Relaxed structures: CdHg2Zn3S6

In CdHg2Zn3S6, one Zn atom in 9 (site 2 of 3) was replaced by B or Ga. All runs used one cell of 36 atoms, in which the atoms and the lattice relaxed.

B substituting for Zn (site 2 of 3) in CdHg2Zn3S6 (P3m1), 1 in 9, relaxed in r2SCAN (VASP):
{"group": "P31m", "cell": {"a": 6.848, "c": 19.779}, "sites": [["B", "1a", 0, 0, 0.6524], ["Cd", "1a", 0, 0, 0.3344], ["Cd", "2b", "1/3", "2/3", 0.3384], ["Hg", "3c", 0, 0.3185, 0.818], ["Hg", "3c", 0, 0.6675, 0], ["S", "1a", 0, 0, 0.2085], ["S", "1a", 0, 0, 0.5528], ["S", "2b", "1/3", "2/3", 0.211], ["S", "2b", "1/3", "2/3", 0.5406], ["S", "3c", 0, 0.2794, 0.6851], ["S", "3c", 0, 0.3338, 0.0564], ["S", "3c", 0, 0.6554, 0.8723], ["S", "3c", 0, 0.6711, 0.3908], ["Zn", "2b", "1/3", "2/3", 0.6573], ["Zn", "3c", 0, 0.3347, 0.1727], ["Zn", "3c", 0, 0.666, 0.507]]}

B substituting for Zn (site 2 of 3) in CdHg2Zn3S6 (P3m1), 1 in 9, relaxed in PBEsol (VASP):
{"group": "P31m", "cell": {"a": 6.808, "c": 19.578}, "sites": [["B", "1a", 0, 0, 0.3464], ["Cd", "1a", 0, 0, 0.6657], ["Cd", "2b", "1/3", "2/3", 0.6615], ["Hg", "3c", 0, 0.333, 0.0001], ["Hg", "3c", 0, 0.6834, 0.1821], ["S", "1a", 0, 0, 0.4467], ["S", "1a", 0, 0, 0.7921], ["S", "2b", "1/3", "2/3", 0.4592], ["S", "2b", "1/3", "2/3", 0.7894], ["S", "3c", 0, 0.3288, 0.6096], ["S", "3c", 0, 0.3462, 0.1282], ["S", "3c", 0, 0.6666, 0.9446], ["S", "3c", 0, 0.7203, 0.3141], ["Zn", "2b", "1/3", "2/3", 0.3416], ["Zn", "3c", 0, 0.3334, 0.4926], ["Zn", "3c", 0, 0.6651, 0.8273]]}

Ga substituting for Zn (site 2 of 3) in CdHg2Zn3S6 (P3m1), 1 in 9, relaxed in r2SCAN (VASP):
{"group": "P31m", "cell": {"a": 6.912, "c": 19.953}, "sites": [["Cd", "1a", 0, 0, 0.3346], ["Cd", "2b", "1/3", "2/3", 0.3349], ["Ga", "1a", 0, 0, 0.6551], ["Hg", "3c", 0, 0.3308, 0.8244], ["Hg", "3c", 0, 0.6667, 0.0033], ["S", "1a", 0, 0, 0.2086], ["S", "1a", 0, 0, 0.5385], ["S", "2b", "1/3", "2/3", 0.2087], ["S", "2b", "1/3", "2/3", 0.5386], ["S", "3c", 0, 0.3276, 0.6911], ["S", "3c", 0, 0.3333, 0.0571], ["S", "3c", 0, 0.6647, 0.8759], ["S", "3c", 0, 0.6671, 0.3864], ["Zn", "2b", "1/3", "2/3", 0.6555], ["Zn", "3c", 0, 0.3334, 0.1728], ["Zn", "3c", 0, 0.6598, 0.5017]]}

Ga substituting for Zn (site 2 of 3) in CdHg2Zn3S6 (P3m1), 1 in 9, relaxed in PBEsol (VASP):
{"group": "P31m", "cell": {"a": 6.873, "c": 19.75}, "sites": [["Cd", "1a", 0, 0, 0.3345], ["Cd", "2b", "1/3", "2/3", 0.3349], ["Ga", "1a", 0, 0, 0.6563], ["Hg", "3c", 0, 0.3303, 0.8243], ["Hg", "3c", 0, 0.6667, 0.0033], ["S", "1a", 0, 0, 0.208], ["S", "1a", 0, 0, 0.5383], ["S", "2b", "1/3", "2/3", 0.2081], ["S", "2b", "1/3", "2/3", 0.5387], ["S", "3c", 0, 0.3301, 0.6923], ["S", "3c", 0, 0.3333, 0.0562], ["S", "3c", 0, 0.6645, 0.8756], ["S", "3c", 0, 0.6672, 0.3858], ["Zn", "2b", "1/3", "2/3", 0.6564], ["Zn", "3c", 0, 0.3334, 0.1727], ["Zn", "3c", 0, 0.6613, 0.502]]}
